Relaxed structures: Co2InBi

In Co2InBi at 4 GPa, every In atom was replaced by Sn or Au. Each began in the structure of Co2InBi, and the atoms and the lattice relaxed at 4 GPa within its symmetry.

Co2SnBi (P21), at 4 GPa, relaxed in PBE (GPAW):
{"group": "P2_1", "cell": {"a": 5.126, "b": 5.098, "c": 5.282, "beta": 100.55}, "sites": [["Bi", "2a", 0.046, 0.82, 0.6713], ["Co", "2a", 0.0976, 0.3475, 0.8782], ["Co", "2a", 0.4463, 0.1602, 0.2901], ["Sn", "2a", 0.4356, 0.6724, 0.1946]]}

Co2AuBi (P21), at 4 GPa, spin-polarized, relaxed in PBE (GPAW):
{"group": "P2_1", "cell": {"a": 4.858, "b": 5.24, "c": 5.238, "beta": 97.79}, "sites": [["Au", "2a", 0.4088, 0.7921, 0.9141], ["Bi", "2a", 0.0177, 0.6531, 0.2935], ["Co", "2a", 0.1352, 0.1373, 0.23], ["Co", "2a", 0.4546, 0.4175, 0.5595]]}
